Relaxed structures: Ag2CuSnSe4

Films of Ag2CuSnSe4 with (100) faces were cut to different thicknesses. Each has the bulk's composition, and bare surfaces. Indices refer to the conventional cell of the ordered crystal (I-42m). On the tetragonal axes of the simpler crystal in which Cu and Sn aren't told apart, (100) is of the type {110}. The in-plane lattice was held at the bulk's, and all atoms relaxed.

Ag2CuSnSe4 (I-42m), relaxed in PBEsol:
{"group": "I-42m", "cell": {"a": 5.679, "c": 12.239}, "sites": [["Ag", "4d", 0, 0.5, 0.25], ["Cu", "2a", 0, 0, 0], ["Se", "8i", 0.2333, 0.2333, 0.8811], ["Sn", "2b", 0, 0, 0.5]]}

Ag2CuSnSe4 (I-42m), relaxed in r2SCAN+D3(BJ):
{"group": "I-42m", "cell": {"a": 5.66, "c": 12.449}, "sites": [["Ag", "4d", 0, 0.5, 0.25], ["Cu", "2a", 0, 0, 0], ["Se", "8i", 0.2356, 0.2356, 0.883], ["Sn", "2b", 0, 0, 0.5]]}

The (100) surface of Ag2CuSnSe4 (I-42m), 5.7 Å film, relaxed in r2SCAN:
16
Lattice="5.7059 0 0 0 12.4824 0 0 0 18.489" pbc="T T F"
Se 1.031 5.646 6.494
Se 4.675 6.837 6.494
Sn 2.853 0 7.3
Cu 2.853 6.241 8.021
Ag 0.639 3.802 8.266
Ag 5.067 8.68 8.266
Se 1.353 1.414 8.925
Se 4.353 11.069 8.925
Se 4.206 4.827 9.564
Se 1.5 7.655 9.564
Ag 3.492 2.439 10.223
Ag 2.214 10.044 10.223
Cu 0 0 10.468
Sn 0 6.241 11.189
Se 3.883 0.595 11.995
Se 1.822 11.887 11.995

The (100) surface of Ag2CuSnSe4 (I-42m), 5.7 Å film, relaxed in PBEsol:
16
Lattice="5.6787 0 0 0 12.2391 0 0 0 18.489" pbc="T T F"
Se 1.032 5.52 6.427
Se 4.647 6.719 6.427
Sn 2.839 0 7.486
Cu 2.839 6.12 7.942
Ag 0.71 3.76 8.217
Ag 4.968 8.479 8.217
Se 1.348 1.46 9.09
Se 4.331 10.779 9.09
Se 4.187 4.659 9.399
Se 1.491 7.58 9.399
Ag 3.55 2.36 10.272
Ag 2.129 9.879 10.272
Cu 0 0 10.547
Sn 0 6.12 11.003
Se 3.871 0.599 12.062
Se 1.807 11.64 12.062

The (100) surface of Ag2CuSnSe4 (I-42m), 5.7 Å film, relaxed in r2SCAN+D3(BJ):
16
Lattice="5.6595 0 0 0 12.45 0 0 0 18.489" pbc="T T F"
Se 1.03 5.631 6.498
Se 4.63 6.819 6.498
Sn 2.83 0 7.275
Cu 2.83 6.225 8.035
Ag 0.642 3.807 8.288
Ag 5.017 8.643 8.288
Se 1.336 1.407 8.905
Se 4.323 11.043 8.905
Se 4.166 4.818 9.584
Se 1.494 7.632 9.584
Ag 3.472 2.418 10.201
Ag 2.187 10.032 10.201
Cu 0 0 10.454
Sn 0 6.225 11.214
Se 3.859 0.594 11.991
Se 1.8 11.856 11.991

The (100) surface of Ag2CuSnSe4 (I-42m), 8.5 Å film, relaxed in r2SCAN:
24
Lattice="5.7059 0 0 0 12.4824 0 0 0 21.3283" pbc="T T F"
Se 1.035 5.644 6.336
Se 4.671 6.838 6.336
Sn 2.853 0 7.662
Cu 2.853 6.241 7.87
Ag 0.821 3.771 8.135
Ag 4.885 8.711 8.135
Se 1.321 1.44 9.202
Se 4.218 4.733 9.212
Se 1.488 7.749 9.212
Se 4.384 11.042 9.202
Cu 0 0 10.664
Ag 2.853 2.995 10.664
Sn 0 6.241 10.664
Ag 2.853 9.487 10.664
Se 4.384 1.44 12.126
Se 1.488 4.733 12.116
Se 4.218 7.749 12.116
Se 1.321 11.042 12.126
Ag 4.885 3.771 13.194
Ag 0.821 8.711 13.194
Cu 2.853 6.241 13.458
Sn 2.853 0 13.666
Se 4.671 5.644 14.992
Se 1.035 6.838 14.992

The (100) surface of Ag2CuSnSe4 (I-42m), 8.5 Å film, relaxed in PBEsol:
24
Lattice="5.6787 0 0 0 12.2391 0 0 0 21.3283" pbc="T T F"
Se 1.037 5.513 6.395
Se 4.642 6.727 6.395
Sn 2.839 0 7.695
Cu 2.839 6.12 7.896
Ag 0.844 3.744 8.221
Ag 4.835 8.496 8.221
Se 1.306 1.43 9.241
Se 4.187 4.604 9.201
Se 1.491 7.635 9.201
Se 4.373 10.809 9.241
Cu 0 0 10.664
Ag 2.839 2.951 10.664
Sn 0 6.12 10.664
Ag 2.839 9.288 10.664
Se 4.373 1.43 12.087
Se 1.491 4.604 12.127
Se 4.187 7.635 12.127
Se 1.306 10.809 12.087
Ag 4.835 3.744 13.107
Ag 0.844 8.496 13.107
Cu 2.839 6.12 13.433
Sn 2.839 0 13.634
Se 4.642 5.513 14.933
Se 1.037 6.727 14.933

The (100) surface of Ag2CuSnSe4 (I-42m), 8.5 Å film, relaxed in r2SCAN+D3(BJ):
24
Lattice="5.6595 0 0 0 12.45 0 0 0 21.3283" pbc="T T F"
Se 1.034 5.629 6.342
Se 4.626 6.821 6.342
Sn 2.83 0 7.657
Cu 2.83 6.225 7.881
Ag 0.837 3.776 8.158
Ag 4.822 8.674 8.158
Se 1.306 1.435 9.203
Se 4.182 4.715 9.215
Se 1.477 7.735 9.215
Se 4.353 11.015 9.203
Cu 0 0 10.664
Ag 2.83 2.982 10.664
Sn 0 6.225 10.664
Ag 2.83 9.468 10.664
Se 4.353 1.435 12.125
Se 1.477 4.715 12.114
Se 4.182 7.735 12.114
Se 1.306 11.015 12.125
Ag 4.822 3.776 13.17
Ag 0.837 8.674 13.17
Cu 2.83 6.225 13.447
Sn 2.83 0 13.671
Se 4.626 5.629 14.987
Se 1.034 6.821 14.987

The (100) surface of Ag2CuSnSe4 (I-42m), 11.4 Å film, relaxed in r2SCAN:
32
Lattice="5.7059 0 0 0 12.4824 0 0 0 24.1676" pbc="T T F"
Se 1.057 5.679 6.387
Se 4.649 6.803 6.387
Sn 2.853 0 7.56
Cu 2.853 6.241 7.963
Ag 0.835 3.832 8.184
Ag 4.87 8.65 8.184
Se 1.273 1.434 9.068
Se 4.433 11.049 9.068
Se 4.248 4.813 9.341
Se 1.458 7.67 9.341
Ag 2.674 3.088 10.539
Ag 3.032 9.394 10.539
Cu 0 0 10.602
Sn 0 6.241 10.919
Se 4.353 1.529 11.849
Se 1.353 10.954 11.849
Se 1.5 4.713 12.318
Se 4.206 7.77 12.318
Sn 2.853 0 13.249
Ag 5.527 3.153 13.628
Cu 2.853 6.241 13.566
Ag 0.179 9.329 13.628
Se 1.395 1.428 14.827
Se 4.311 11.054 14.827
Se 4.126 4.808 15.099
Se 1.58 7.675 15.099
Ag 3.688 2.409 15.984
Ag 2.018 10.073 15.984
Cu 0 0 16.205
Sn 0 6.241 16.608
Se 3.91 0.562 17.781
Se 1.796 11.92 17.781

The (100) surface of Ag2CuSnSe4 (I-42m), 11.4 Å film, relaxed in PBEsol:
32
Lattice="5.6787 0 0 0 12.2391 0 0 0 24.1676" pbc="T T F"
Se 1.058 5.547 6.429
Se 4.62 6.692 6.429
Sn 2.839 0 7.626
Cu 2.839 6.12 7.973
Ag 0.863 3.799 8.263
Ag 4.816 8.44 8.263
Se 1.236 1.416 9.127
Se 4.443 10.823 9.127
Se 4.217 4.684 9.323
Se 1.461 7.555 9.323
Ag 2.672 3.025 10.537
Ag 3.007 9.214 10.537
Cu 0 0 10.656
Sn 0 6.12 10.902
Se 4.342 1.536 11.858
Se 1.337 10.703 11.858
Se 1.503 4.583 12.31
Se 4.176 7.656 12.31
Sn 2.839 0 13.265
Cu 2.839 6.12 13.511
Ag 5.511 3.095 13.631
Ag 0.167 9.144 13.631
Se 1.378 1.435 14.844
Se 4.301 10.804 14.844
Se 4.075 4.703 15.04
Se 1.603 7.536 15.04
Ag 3.702 2.32 15.904
Ag 1.977 9.919 15.904
Cu 0 0 16.195
Sn 0 6.12 16.542
Se 3.898 0.573 17.738
Se 1.781 11.666 17.738

The (100) surface of Ag2CuSnSe4 (I-42m), 11.4 Å film, relaxed in r2SCAN+D3(BJ):
32
Lattice="5.6595 0 0 0 12.45 0 0 0 24.1676" pbc="T T F"
Se 1.054 5.66 6.409
Se 4.606 6.79 6.409
Sn 2.83 0 7.557
Cu 2.83 6.225 7.987
Ag 0.836 3.831 8.219
Ag 4.823 8.619 8.219
Se 1.257 1.426 9.071
Se 4.403 11.024 9.071
Se 4.206 4.792 9.362
Se 1.453 7.658 9.362
Cu 0 0 10.605
Ag 2.634 3.072 10.554
Ag 3.025 9.377 10.554
Sn 0 6.225 10.929
Se 4.32 1.528 11.843
Se 1.34 10.922 11.843
Se 1.49 4.697 12.325
Se 4.17 7.753 12.325
Sn 2.83 0 13.239
Ag 5.464 3.153 13.614
Cu 2.83 6.225 13.562
Ag 0.196 9.297 13.614
Se 1.376 1.433 14.805
Se 4.283 11.017 14.805
Se 4.086 4.799 15.097
Se 1.573 7.651 15.097
Ag 3.666 2.394 15.948
Ag 1.994 10.056 15.948
Cu 0 0 16.181
Sn 0 6.225 16.611
Se 3.884 0.565 17.758
Se 1.776 11.885 17.758

The (100) surface of Ag2CuSnSe4 (I-42m), 14.2 Å film, relaxed in r2SCAN:
40
Lattice="5.7059 0 0 0 12.4824 0 0 0 27.0069" pbc="T T F"
Se 1.048 5.663 6.366
Se 4.658 6.82 6.366
Sn 2.853 0 7.59
Cu 2.853 6.241 7.926
Ag 0.844 3.816 8.166
Ag 4.862 8.667 8.166
Se 1.267 1.428 9.101
Se 4.439 11.054 9.101
Se 4.238 4.776 9.289
Se 1.467 7.706 9.289
Cu 0 0 10.642
Ag 2.738 3.036 10.551
Ag 2.968 9.447 10.551
Sn 0 6.241 10.822
Se 4.32 1.445 11.943
Se 1.386 11.037 11.943
Se 1.521 4.722 12.212
Se 4.185 7.76 12.212
Sn 2.853 0 13.503
Ag 0 3.019 13.503
Cu 2.853 6.241 13.503
Ag 0 9.464 13.503
Se 4.185 4.722 14.795
Se 1.521 7.76 14.795
Se 1.386 1.445 15.064
Se 4.32 11.037 15.064
Sn 0 6.241 16.185
Cu 0 0 16.365
Ag 2.968 3.036 16.456
Ag 2.738 9.447 16.456
Se 1.467 4.776 17.718
Se 4.238 7.706 17.718
Se 4.439 1.428 17.906
Se 1.267 11.054 17.906
Ag 4.862 3.816 18.841
Ag 0.844 8.667 18.841
Cu 2.853 6.241 19.081
Sn 2.853 0 19.416
Se 4.658 5.663 20.641
Se 1.048 6.82 20.641

The (100) surface of Ag2CuSnSe4 (I-42m), 14.2 Å film, relaxed in PBEsol:
40
Lattice="5.6787 0 0 0 12.2391 0 0 0 27.0069" pbc="T T F"
Se 1.052 5.535 6.427
Se 4.627 6.704 6.427
Sn 2.839 0 7.656
Cu 2.839 6.12 7.962
Ag 0.875 3.792 8.266
Ag 4.804 8.447 8.266
Se 1.23 1.413 9.155
Se 4.449 10.826 9.155
Se 4.21 4.646 9.291
Se 1.469 7.593 9.291
Ag 2.717 2.978 10.556
Ag 2.961 9.261 10.556
Cu 0 0 10.682
Sn 0 6.12 10.827
Se 4.307 1.454 11.939
Se 1.372 10.785 11.939
Se 1.532 4.604 12.23
Se 4.147 7.635 12.23
Sn 2.839 0 13.503
Ag 0 2.966 13.503
Cu 2.839 6.12 13.503
Ag 0 9.273 13.503
Se 4.147 4.604 14.777
Se 1.532 7.635 14.777
Se 1.372 1.454 15.068
Se 4.307 10.785 15.068
Sn 0 6.12 16.18
Cu 0 0 16.325
Ag 2.961 2.978 16.45
Ag 2.717 9.261 16.45
Se 1.469 4.646 17.716
Se 4.21 7.593 17.716
Se 4.449 1.413 17.852
Se 1.23 10.826 17.852
Ag 4.804 3.792 18.741
Ag 0.875 8.447 18.741
Cu 2.839 6.12 19.045
Sn 2.839 0 19.351
Se 4.627 5.535 20.58
Se 1.052 6.704 20.58

The (100) surface of Ag2CuSnSe4 (I-42m), 14.2 Å film, relaxed in r2SCAN+D3(BJ):
40
Lattice="5.6595 0 0 0 12.45 0 0 0 27.0069" pbc="T T F"
Se 1.047 5.649 6.397
Se 4.612 6.801 6.397
Sn 2.83 0 7.6
Cu 2.83 6.225 7.967
Ag 0.856 3.821 8.215
Ag 4.804 8.629 8.215
Se 1.246 1.42 9.111
Se 4.414 11.029 9.111
Se 4.201 4.756 9.321
Se 1.458 7.694 9.321
Ag 2.699 3.018 10.57
Ag 2.961 9.432 10.57
Cu 0 0 10.657
Sn 0 6.225 10.846
Se 4.284 1.444 11.947
Se 1.376 11.006 11.947
Se 1.512 4.704 12.227
Se 4.147 7.746 12.227
Sn 2.83 0 13.503
Ag 0 3.004 13.503
Cu 2.83 6.225 13.503
Ag 0 9.446 13.503
Se 4.147 4.704 14.78
Se 1.512 7.746 14.78
Se 1.376 1.444 15.06
Se 4.284 11.006 15.06
Sn 0 6.225 16.161
Cu 0 0 16.35
Ag 2.961 3.018 16.437
Ag 2.699 9.432 16.437
Se 1.458 4.756 17.686
Se 4.201 7.694 17.686
Se 4.414 1.42 17.896
Se 1.246 11.029 17.896
Ag 4.804 3.821 18.792
Ag 0.856 8.629 18.792
Cu 2.83 6.225 19.04
Sn 2.83 0 19.407
Se 4.612 5.649 20.61
Se 1.047 6.801 20.61
